Relaxed structures: ZrTiW2Si8

One point defect at a time was put into ZrTiW2Si8: Si vacancy (next to 5 Si, 2 Ti, 2 W and 1 Zr); Zr-on-W antisite. The perfect cell has 24 atoms. Its lattice was held, and the atoms relaxed.

A neutral Si vacancy (next to 5 Si, 2 Ti, 2 W and 1 Zr) in ZrTiW2Si8 (C222), 24-atom cell, relaxed in r2SCAN (VASP):
23
Lattice="-4.2165 -4.289 4.7449 4.2165 -4.289 -4.7449 4.2165 4.289 4.7449" pbc="T T T"
W 2.13 -2.05 -1.153
Si 5.042 -2.118 -1.15
Si 2.805 -4.286 -0.077
Ti -0.038 -4.302 0.052
Si 7.022 -0.003 0.077
Si 3.499 -2.074 1.147
Si -0.829 -6.416 1.171
Si 0.825 -2.171 1.15
Si -1.284 -4.289 2.372
Si 1.236 -4.289 2.372
Zr 4.186 -4.289 2.372
Zr 0.02 0 2.372
Si 3.152 0 2.372
W 2.111 -2.146 3.536
Si 5.005 -1.99 3.47
Si -0.829 -2.162 3.574
Si 3.499 2.074 3.598
Ti -0.038 -4.276 4.693
Si -2.929 -4.225 4.723
Si 1.287 -0.064 4.767
W 2.13 2.05 5.898
Si 0.788 -2.299 6.02
W -2.105 -2.143 5.954

A neutral Si vacancy (next to 5 Si, 2 Ti, 2 W and 1 Zr) in ZrTiW2Si8 (C222), 24-atom cell, relaxed in PBEsol (VASP):
23
Lattice="-4.1451 -4.3113 4.729 4.1451 -4.3113 -4.729 4.1451 4.3113 4.729" pbc="T T T"
W 2.091 -2.07 -1.151
Si 4.929 -2.129 -1.15
Si 2.736 -4.315 -0.078
Ti -0.035 -4.319 0.05
Si 6.882 0.003 0.078
Si 0.784 -2.182 1.15
Si 3.448 -2.09 1.142
Si -0.774 -6.445 1.16
Si -1.277 -4.311 2.365
Si 1.234 -4.311 2.365
Zr 4.116 -4.311 2.365
Zr 0.012 0 2.365
Si 3.096 0 2.365
W 2.074 -2.154 3.524
Si 4.909 -1.992 3.456
Si -0.774 -2.178 3.569
Si 3.448 2.09 3.587
Si -2.863 -4.251 4.71
Ti -0.035 -4.304 4.679
Si 1.283 -0.06 4.748
W -2.072 -2.157 5.934
W 2.091 2.07 5.88
Si 0.764 -2.319 6.002

A neutral Zr-on-W antisite in ZrTiW2Si8 (C222), 24-atom cell, relaxed in r2SCAN (VASP):
24
Lattice="-4.2165 -4.289 4.7449 4.2165 -4.289 -4.7449 4.2165 4.289 4.7449" pbc="T T T"
W 2.108 -2.144 -1.223
Si 5.013 -2.081 -1.108
Ti 0.032 -4.308 0.007
Si 2.914 -4.232 -0.022
Si 1.303 -0.057 -0.022
Si 7.126 -0.001 0.017
Si -0.821 -6.399 1.149
Si 0.78 -2.183 1.147
Si 3.437 -2.106 1.147
Si -1.257 -4.293 2.357
Zr 4.185 -4.304 2.375
Si 1.245 -4.241 2.405
Zr 0.032 0.015 2.375
Si 2.972 -0.048 2.405
Si 5.473 0.004 2.357
Si -0.797 -2.18 3.539
Si 5.014 -2.109 3.539
W 2.108 -2.144 3.558
Si 3.42 2.081 3.637
Ti -0.032 -4.27 4.752
Si 1.307 0.001 4.762
Si 0.821 -2.178 5.894
Zr -2.108 -2.144 5.941
W 2.108 2.144 5.949

A neutral Zr-on-W antisite in ZrTiW2Si8 (C222), 24-atom cell, relaxed in PBEsol (VASP):
24
Lattice="-4.1451 -4.3113 4.729 4.1451 -4.3113 -4.729 4.1451 4.3113 4.729" pbc="T T T"
W 2.073 -2.156 -1.217
Si 4.899 -2.093 -1.113
Ti 0.028 -4.33 0.006
Si 2.834 -4.258 -0.017
Si 1.311 -0.054 -0.017
Si 6.978 -0.001 0.015
Si -0.787 -6.432 1.147
Si 0.736 -2.194 1.146
Si 3.409 -2.117 1.146
Si -1.257 -4.314 2.352
Si 1.247 -4.267 2.391
Zr 4.117 -4.326 2.369
Zr 0.028 0.015 2.369
Si 2.899 -0.045 2.391
Si 5.402 0.003 2.352
Si -0.753 -2.195 3.532
W 2.073 -2.156 3.545
Si 4.898 -2.117 3.532
Si 3.391 2.093 3.616
Ti -0.028 -4.293 4.735
Si 1.313 0.001 4.744
Zr -2.073 -2.156 5.92
Si 0.787 -2.191 5.876
W 2.073 2.156 5.929
